Relaxed structures: YPt2Ni3

In YPt2Ni3, a fraction x of the Y atoms was replaced by La. Every composition used one cell of 12 atoms with 2 of these sites, and the atoms and the lattice relaxed.

YPt2Ni3 (P6/mmm), spin-polarized, relaxed in r2SCAN:
{"group": "P6/mmm", "cell": {"a": 5.042, "c": 4.182}, "sites": [["Ni", "3g", 0, 0.5, 0.5], ["Pt", "2c", "1/3", "2/3", 0], ["Y", "1a", 0, 0, 0]]}

LaYPt4Ni6 (Immm), spin-polarized, relaxed in PBEsol:
{"group": "Immm", "cell": {"a": 5.082, "b": 8.241, "c": 8.813}, "sites": [["La", "2a", 0, 0, 0], ["Ni", "4h", 0, 0.2515, 0.5], ["Ni", "8k", 0.25, 0.25, 0.25], ["Pt", "4i", 0, 0, 0.3374], ["Pt", "4j", 0, 0.5, 0.3286], ["Y", "2d", 0, 0.5, 0]]}

LaYPt4Ni6 (Immm), spin-polarized, relaxed in HSE06 (doubtful: this method may have relaxed the cell to another structure than the given one):
{"group": "Immm", "cell": {"a": 5.022, "b": 8.681, "c": 8.965}, "sites": [["La", "2a", 0, 0, 0], ["Ni", "4h", 0, 0.2505, 0.5], ["Ni", "8k", 0.25, 0.25, 0.25], ["Pt", "4i", 0, 0, 0.3367], ["Pt", "4j", 0, 0.5, 0.3279], ["Y", "2d", 0, 0.5, 0]]}

LaPt2Ni3 (P6/mmm), spin-polarized, relaxed in r2SCAN:
{"group": "P6/mmm", "cell": {"a": 5.194, "c": 4.158}, "sites": [["La", "1a", 0, 0, 0], ["Ni", "3g", 0, 0.5, 0.5], ["Pt", "2c", "1/3", "2/3", 0]]}

LaPt2Ni3 (P6/mmm), spin-polarized, relaxed in PBEsol:
{"group": "P6/mmm", "cell": {"a": 5.161, "c": 4.098}, "sites": [["La", "1a", 0, 0, 0], ["Ni", "3g", 0, 0.5, 0.5], ["Pt", "2c", "1/3", "2/3", 0]]}
